ZnCu2P2 (I4/mmm)

ZnCu2P2 was built from LiCu2P2 (I4/mmm) by replacing Li by Zn.

How was it computed?
VASP relaxed the cell in PBEsol, with PBE PAW potentials (P, Cu, Zn), a 520 eV cutoff, Gaussian smearing of 0.1 eV. A copy was also relaxed with the machine-learned potential MACE-MPA-0.

Computing times, on virtual CPUs of a shared server
Method | k-points | One run
PBEsol (VASP) | 10×10×10 | 64 s on 1 CPU
TPSS (VASP) | 10×10×10 | 5.2 min on 2 CPUs
MACE-MPA-0 | n/a | under 1 s on 1 CPU
One run is the wall time to compute the 5-atom cell from scratch, at fixed geometry with those k-points, plus any analysis of its bands, orbitals and charges, which differs between methods.

A machine-learned potential finds that this structure, once disturbed, distorts and gains at least 114 meV per atom. The formation energy's elemental references include orthorhombic P. The plasma energy is the unscreened one, from the bands' slopes on the Fermi surface, which was sampled on a fine grid of its own, and not on the k-mesh. It is not the plasmon's energy, which is shifted by transitions between bands. Among metals that have been measured, Drude fits to optical data mostly come within 10% of such values for simple and noble metals. They are up to about 40% lower for transition metals and their compounds, and lower still for strongly correlated ones. The mean over directions is a root mean square. The product ρλ of resistivity and mean free path follows from the Fermi surface alone, which was sampled on a fine grid of its own, and not on the k-mesh. It assumes one mean free path λ for all electrons, and gives neither ρ nor λ by itself. The smaller it is, the less resistivity a thin film's or wire's surfaces add. As a guide to real films it is rough: among metals that have been measured, fits to resistivity against thickness match it for some, and are larger for most, at times tenfold. The mean over directions is a harmonic one, and can be far from the value in any one direction: here the values in the basal plane and along c differ by a factor of up to 1.8.

What does the calculation predict?
Formation energy (eV/atom): PBEsol gives 0.063, MACE-MPA-0 gives 0.086
Volume per atom (Å³): PBEsol gives 14.25, MACE-MPA-0 gives 15.22
Drude plasma energy (mean over directions), in eV: PBEsol gives 6.02
Resistivity times mean free path, ρλ (mean over directions), in 10⁻¹⁶ Ω m²: PBEsol gives 10.9

It has no band gap in PBEsol, and the states at the Fermi level are mainly Cu d and P p.

What is known of its stability?
At 0 K, PBEsol finds it unstable, with imaginary vibration at the zone centre (down to 59i cm⁻¹). In PBEsol it is unstable against its elements.

Where are the atoms?
The crystal is tetragonal (I4/mmm). Its primitive cell in POSCAR format:
ZnCu2P2
1.0
0 -3.88 0
-3.88 0 0
1.94 -1.94 -4.7323
Zn P Cu
1 2 2
Direct
0 0 0
0.6145 0.3855 0.771
0.3855 0.6145 0.229
0.75 0.75 0.5
0.25 0.25 0.5